Computed properties of Mg4Zn2CoNiF16 (P-1)

This crystal was derived from Mg3CoF8 (C2/m; itself made from MgF2 by substitution) by replacing 33.3% of the Mg by Zn in an ordered pattern, then replacing 50% of the Co by Ni in an ordered pattern.

How was it computed?
VASP relaxed the cell in r2SCAN, with PBE PAW potentials (F, Mg, Co, Ni, Zn), a 520 eV cutoff, Gaussian smearing of 0.02 eV. That geometry also served for the hybrid HSE06 (VASP).

Computing times, on virtual CPUs of a shared Intel Xeon server
Method | k-points | One run
r2SCAN (VASP) | 4×3×3 | not given
r2SCAN (GPAW) | 4×3×3 | 45 min on 8 CPUs
TPSS (VASP) | 4×3×3 | not given
HSE06 (VASP) | 2×2×2 | not given
One run is the wall time to compute the 24-atom cell from scratch, at fixed geometry with those k-points, plus any analysis of its bands, orbitals and charges, which differs between methods.

The spins were started parallel, and another order may lie lower.

Where are the atoms?
data_Mg4Zn2CoNiF16
_symmetry_space_group_name_H-M 'P-1'
_symmetry_Int_Tables_number 2
_cell_length_a 6.165
_cell_length_b 7.255
_cell_length_c 7.257
_cell_angle_alpha 79.52
_cell_angle_beta 64.87
_cell_angle_gamma 64.87
loop_
_atom_site_label
_atom_site_fract_x
_atom_site_fract_y
_atom_site_fract_z
F1 0.1599 0.4955 0.1976
F2 0.341 0.0011 0.3039
F3 0.1466 0.1955 0.9958
F4 0.348 0.3059 0.5038
F5 0.6577 0.1988 0.0021
F6 0.153 0.6976 0.5023
F7 0.8557 0.0002 0.3018
F8 0.6422 0.5028 0.1991
Zn1 0 0.5 0
Zn2 0.5 0 0.5
Mg1 0 0 0
Mg2 0.5 0.5 0.5
Mg3 0.5 0.5 0
Mg4 0 0 0.5
Ni1 0 0.5 0.5
Co1 0.5 0 0

What is known of its stability?
At 0 K, the machine-learned potential SevenNet-0 finds no imaginary vibration in a supercell of 48 atoms.

What does the calculation predict?
Method | Band gap (eV) | Formation energy (eV/atom) | Spin moment per atom (μB) | Volume per atom (Å³)
r2SCAN | 1.98 | −3.153 | 0.21 | 11.08
HSE06 | 5.29 | n/a | 0.21 | n/a

In r2SCAN the valence edge is mainly Co d; the conduction edge is mainly Co d. LDA in the program Quantum ESPRESSO disagrees on the band gap, giving 0.02 eV. PBEsol in the program GPAW disagrees on the band gap, giving 0.52 eV.